Relaxed structures: Pt4NiCu5

In Pt4NiCu5, every Ni atom was replaced by Co or Rh. Each began in the structure of Pt4NiCu5, and the atoms and the lattice relaxed within its symmetry.

Pt4NiCu5 (C2/m), spin-polarized, relaxed in r2SCAN (VASP):
{"group": "C2/m", "cell": {"a": 13.565, "b": 3.791, "c": 5.263, "beta": 104.32}, "sites": [["Cu", "2c", 0, 0, 0.5], ["Cu", "4i", 0.0996, 0.5, 0.7956], ["Cu", "4i", 0.1994, 0, 0.5995], ["Ni", "2a", 0, 0, 0], ["Pt", "4i", 0.0947, 0.5, 0.3033], ["Pt", "4i", 0.1977, 0, 0.0983]]}

Pt4NiCu5 (C2/m), spin-polarized, relaxed in BEEF-vdW (VASP):
{"group": "C2/m", "cell": {"a": 13.735, "b": 3.849, "c": 5.353, "beta": 103.71}, "sites": [["Cu", "2c", 0, 0, 0.5], ["Cu", "4i", 0.0993, 0.5, 0.796], ["Cu", "4i", 0.1993, 0, 0.5995], ["Ni", "2a", 0, 0, 0], ["Pt", "4i", 0.0949, 0.5, 0.3015], ["Pt", "4i", 0.1979, 0, 0.0985]]}

Pt4CoCu5 (C2/m), spin-polarized, relaxed in PBEsol (VASP):
{"group": "C2/m", "cell": {"a": 13.516, "b": 3.756, "c": 5.236, "beta": 104.2}, "sites": [["Co", "2a", 0, 0, 0], ["Cu", "2c", 0, 0, 0.5], ["Cu", "4i", 0.0995, 0.5, 0.7927], ["Cu", "4i", 0.1996, 0, 0.5989], ["Pt", "4i", 0.0944, 0.5, 0.2984], ["Pt", "4i", 0.1978, 0, 0.0975]]}

Pt4CoCu5 (C2/m), spin-polarized, relaxed in BEEF-vdW (VASP):
{"group": "C2/m", "cell": {"a": 13.833, "b": 3.843, "c": 5.356, "beta": 104.41}, "sites": [["Co", "2a", 0, 0, 0], ["Cu", "2c", 0, 0, 0.5], ["Cu", "4i", 0.0997, 0.5, 0.7924], ["Cu", "4i", 0.1997, 0, 0.5988], ["Pt", "4i", 0.0942, 0.5, 0.2973], ["Pt", "4i", 0.1979, 0, 0.0974]]}

Pt4RhCu5 (C2/m), relaxed in PBEsol (VASP):
{"group": "C2/m", "cell": {"a": 13.493, "b": 3.786, "c": 5.265, "beta": 101.67}, "sites": [["Cu", "2c", 0, 0, 0.5], ["Cu", "4i", 0.0989, 0.5, 0.7992], ["Cu", "4i", 0.199, 0, 0.6041], ["Pt", "4i", 0.0988, 0.5, 0.3128], ["Pt", "4i", 0.2004, 0, 0.1036], ["Rh", "2a", 0, 0, 0]]}

Pt4RhCu5 (C2/m), relaxed in BEEF-vdW (VASP):
{"group": "C2/m", "cell": {"a": 13.796, "b": 3.87, "c": 5.381, "beta": 101.49}, "sites": [["Cu", "2c", 0, 0, 0.5], ["Cu", "4i", 0.099, 0.5, 0.7992], ["Cu", "4i", 0.1993, 0, 0.6036], ["Pt", "4i", 0.0987, 0.5, 0.312], ["Pt", "4i", 0.2005, 0, 0.1032], ["Rh", "2a", 0, 0, 0]]}
